Crystal record: Fe2GaP (P21)

The starting structure is that of FeSi (P2_13), with Si replaced by equal parts of Ga and P in one ordered arrangement.

Method
The geometry is from PBE (VASP, 450 eV cutoff) under symmetry constraints. Single-point runs followed with r2SCAN (VASP). Values from the machine-learned potential MACE-MPA-0 follow a separate relaxation.

Computing times, on virtual CPUs of a shared server
Method | k-points | One run
PBE (VASP) | 9×9×9 | 3.9 min on 8 CPUs
r2SCAN (VASP) | 9×9×9 | 3.6 min on 12 CPUs
MACE-MPA-0 | n/a | under 1 s on 1 CPU
One run is the wall time to compute the 8-atom cell from scratch, at fixed geometry with those k-points, plus any analysis of its bands, orbitals and charges, which differs between methods.

The density of states is a broadened average over interpolated bands, and can be 20% or more from the value at the Fermi level itself. The formation energy's elemental references include orthorhombic P. Bulk Fe2GaP was computed with parallel spins. At its relaxed geometry under PBE, one antiparallel start ends about 40 meV per magnetic atom higher, and no other order was tried.

Structure
The crystal is monoclinic (P21). Its primitive cell in fractional coordinates:
a, b, c = 4.584, 4.553, 4.569 Å; α, β, γ = 90°, 94.01°, 90°
P 0.4111 0.6606 0.1796
P 0.5889 0.1606 0.8204
Fe 0.6008 0.623 0.6487
Fe 0.3992 0.123 0.3513
Fe 0.1454 0.3686 0.8852
Fe 0.8546 0.8686 0.1148
Ga 0.9131 0.3479 0.3482
Ga 0.0869 0.8479 0.6518

Properties
Property | PBE | MACE-MPA-0 | r2SCAN
Formation energy (eV/atom) | −0.291 | −0.276 | n/a
Spin moment per atom (μB) | 0.51 | n/a | 0.75
Volume per atom (Å³) | 11.89 | 11.56 | n/a
Bulk modulus (GPa) | n/a | 144 | n/a
Density of states at E_F (states/eV per atom) | 0.77 | n/a | 0.55

It has no band gap in PBE, and the states at the Fermi level are mainly Fe d. LDA in the program GPAW has no result, as it didn't converge within the allowed steps.

Stability
At 0 K, MACE-MPA-0 finds no imaginary vibration in a supercell of 64 atoms.